Relaxed structures: InGaN2

One point defect at a time was put into InGaN2: N vacancy (next to 3 Ga and 1 In); In vacancy; Ga-on-In antisite. The perfect cell has 36 atoms. Its lattice was held, and the atoms relaxed.

A neutral In vacancy in InGaN2 (P3m1), 36-atom cell, spin-polarized, relaxed in PBEsol (VASP):
{"group": "R3m", "cell": {"a": 10.062, "c": 16.501}, "sites": [["Ga", "9b", 0.1083, 0.5541, 0.0022], ["Ga", "9b", 0.1093, 0.2185, 0.0011], ["Ga", "9b", 0.111, 0.5555, 0.3337], ["In", "3a", 0, 0, 0.5001], ["In", "3a", 0, 0, 0.8323], ["In", "18c", 0.007, 0.3382, 0.8346], ["N", "3a", 0, 0, 0.3135], ["N", "3a", 0, 0, 0.6318], ["N", "3a", 0, 0, 0.9632], ["N", "9b", 0.1076, 0.5538, 0.1199], ["N", "9b", 0.1106, 0.2212, 0.1159], ["N", "9b", 0.1109, 0.2218, 0.7835], ["N", "18c", 0, 0.3332, 0.9658]]}

A neutral Ga-on-In antisite in InGaN2 (P3m1), 36-atom cell, relaxed in PBEsol (VASP):
{"group": "R3m", "cell": {"a": 10.062, "c": 16.501}, "sites": [["Ga", "3a", 0, 0, 0.1659], ["Ga", "9b", 0.1096, 0.2191, 0.0036], ["Ga", "9b", 0.1102, 0.2204, 0.3327], ["Ga", "9b", 0.1108, 0.5554, 0.3351], ["In", "3a", 0, 0, 0.5014], ["In", "3a", 0, 0, 0.8345], ["In", "18c", 0.0003, 0.3313, 0.1676], ["N", "3a", 0, 0, 0.2894], ["N", "3a", 0, 0, 0.6327], ["N", "3a", 0, 0, 0.9658], ["N", "9b", 0.1032, 0.2064, 0.122], ["N", "9b", 0.111, 0.2219, 0.4503], ["N", "9b", 0.1111, 0.5555, 0.4516], ["N", "18c", 0.0003, 0.3324, 0.9665]]}
